Relaxed structures: Hg3Zn3Se4Te2

A uniaxial stress strained Hg3Zn3Se4Te2 along [0001]. Positive strain is tensile. Indices refer to the conventional cell of the ordered crystal (P3m1). The atoms and the rest of the lattice relaxed, so that the only stress is the imposed one.

Hg3Zn3Se4Te2 (P3m1), -1.5% uniaxial strain along [0001], relaxed in r2SCAN (VASP):
{"group": "P3m1", "cell": {"a": 4.313, "c": 20.733}, "sites": [["Hg", "1a", 0, 0, 0.5033], ["Hg", "1b", "1/3", "2/3", 0.1641], ["Hg", "1b", "1/3", "2/3", 0.6772], ["Se", "1a", 0, 0, 0.8702], ["Se", "1b", "1/3", "2/3", 0.5499], ["Se", "1c", "2/3", "1/3", 0.2105], ["Se", "1c", "2/3", "1/3", 0.7219], ["Te", "1a", 0, 0, 0.3687], ["Te", "1b", "1/3", "2/3", 0.0297], ["Zn", "1a", 0, 0, 0.9879], ["Zn", "1c", "2/3", "1/3", 0.3276], ["Zn", "1c", "2/3", "1/3", 0.8389]]}

Hg3Zn3Se4Te2 (P3m1), -1.5% uniaxial strain along [0001], relaxed in PBEsol (VASP):
{"group": "P3m1", "cell": {"a": 4.286, "c": 20.583}, "sites": [["Hg", "1a", 0, 0, 0.5038], ["Hg", "1b", "1/3", "2/3", 0.1643], ["Hg", "1b", "1/3", "2/3", 0.6774], ["Se", "1a", 0, 0, 0.8698], ["Se", "1b", "1/3", "2/3", 0.5498], ["Se", "1c", "2/3", "1/3", 0.2101], ["Se", "1c", "2/3", "1/3", 0.7215], ["Te", "1a", 0, 0, 0.3688], ["Te", "1b", "1/3", "2/3", 0.0297], ["Zn", "1a", 0, 0, 0.9879], ["Zn", "1c", "2/3", "1/3", 0.3276], ["Zn", "1c", "2/3", "1/3", 0.8393]]}

Hg3Zn3Se4Te2 (P3m1), -3% uniaxial strain along [0001], relaxed in r2SCAN (VASP):
{"group": "P3m1", "cell": {"a": 4.334, "c": 20.418}, "sites": [["Hg", "1a", 0, 0, 0.5043], ["Hg", "1b", "1/3", "2/3", 0.165], ["Hg", "1b", "1/3", "2/3", 0.6782], ["Se", "1a", 0, 0, 0.8694], ["Se", "1b", "1/3", "2/3", 0.5492], ["Se", "1c", "2/3", "1/3", 0.2097], ["Se", "1c", "2/3", "1/3", 0.7212], ["Te", "1a", 0, 0, 0.3679], ["Te", "1b", "1/3", "2/3", 0.029], ["Zn", "1a", 0, 0, 0.9886], ["Zn", "1c", "2/3", "1/3", 0.328], ["Zn", "1c", "2/3", "1/3", 0.8396]]}

Hg3Zn3Se4Te2 (P3m1), -3% uniaxial strain along [0001], relaxed in PBEsol (VASP):
{"group": "P3m1", "cell": {"a": 4.306, "c": 20.269}, "sites": [["Hg", "1a", 0, 0, 0.5048], ["Hg", "1b", "1/3", "2/3", 0.1653], ["Hg", "1b", "1/3", "2/3", 0.6784], ["Se", "1a", 0, 0, 0.8687], ["Se", "1b", "1/3", "2/3", 0.5491], ["Se", "1c", "2/3", "1/3", 0.2095], ["Se", "1c", "2/3", "1/3", 0.7207], ["Te", "1a", 0, 0, 0.3682], ["Te", "1b", "1/3", "2/3", 0.0289], ["Zn", "1a", 0, 0, 0.9883], ["Zn", "1c", "2/3", "1/3", 0.3284], ["Zn", "1c", "2/3", "1/3", 0.8397]]}

Hg3Zn3Se4Te2 (P3m1), -4.5% uniaxial strain along [0001], relaxed in r2SCAN (VASP):
{"group": "P3m1", "cell": {"a": 4.355, "c": 20.102}, "sites": [["Hg", "1a", 0, 0, 0.5055], ["Hg", "1b", "1/3", "2/3", 0.1661], ["Hg", "1b", "1/3", "2/3", 0.6791], ["Se", "1a", 0, 0, 0.8682], ["Se", "1b", "1/3", "2/3", 0.5485], ["Se", "1c", "2/3", "1/3", 0.2091], ["Se", "1c", "2/3", "1/3", 0.72], ["Te", "1a", 0, 0, 0.3674], ["Te", "1b", "1/3", "2/3", 0.0282], ["Zn", "1a", 0, 0, 0.9889], ["Zn", "1c", "2/3", "1/3", 0.3291], ["Zn", "1c", "2/3", "1/3", 0.8398]]}

Hg3Zn3Se4Te2 (P3m1), -4.5% uniaxial strain along [0001], relaxed in PBEsol (VASP):
{"group": "P3m1", "cell": {"a": 4.327, "c": 19.956}, "sites": [["Hg", "1a", 0, 0, 0.5058], ["Hg", "1b", "1/3", "2/3", 0.1663], ["Hg", "1b", "1/3", "2/3", 0.6793], ["Se", "1a", 0, 0, 0.8678], ["Se", "1b", "1/3", "2/3", 0.5484], ["Se", "1c", "2/3", "1/3", 0.2087], ["Se", "1c", "2/3", "1/3", 0.7198], ["Te", "1a", 0, 0, 0.3674], ["Te", "1b", "1/3", "2/3", 0.0282], ["Zn", "1a", 0, 0, 0.9889], ["Zn", "1c", "2/3", "1/3", 0.3292], ["Zn", "1c", "2/3", "1/3", 0.8403]]}

Hg3Zn3Se4Te2 (P3m1), -4.5% uniaxial strain along [0001], other dimensions held, relaxed in r2SCAN (VASP):
{"group": "P3m1", "cell": {"a": 4.294, "c": 20.102}, "sites": [["Hg", "1a", 0, 0, 0.5047], ["Hg", "1b", "1/3", "2/3", 0.1652], ["Hg", "1b", "1/3", "2/3", 0.6788], ["Se", "1a", 0, 0, 0.8683], ["Se", "1b", "1/3", "2/3", 0.5491], ["Se", "1c", "2/3", "1/3", 0.2095], ["Se", "1c", "2/3", "1/3", 0.7209], ["Te", "1a", 0, 0, 0.3678], ["Te", "1b", "1/3", "2/3", 0.0283], ["Zn", "1a", 0, 0, 0.9883], ["Zn", "1c", "2/3", "1/3", 0.3289], ["Zn", "1c", "2/3", "1/3", 0.8402]]}

Hg3Zn3Se4Te2 (P3m1), -4.5% uniaxial strain along [0001], other dimensions held, relaxed in PBEsol (VASP):
{"group": "P3m1", "cell": {"a": 4.267, "c": 19.956}, "sites": [["Hg", "1a", 0, 0, 0.505], ["Hg", "1b", "1/3", "2/3", 0.1653], ["Hg", "1b", "1/3", "2/3", 0.6791], ["Se", "1a", 0, 0, 0.8679], ["Se", "1b", "1/3", "2/3", 0.549], ["Se", "1c", "2/3", "1/3", 0.2091], ["Se", "1c", "2/3", "1/3", 0.7208], ["Te", "1a", 0, 0, 0.3677], ["Te", "1b", "1/3", "2/3", 0.0283], ["Zn", "1a", 0, 0, 0.9883], ["Zn", "1c", "2/3", "1/3", 0.3288], ["Zn", "1c", "2/3", "1/3", 0.8407]]}
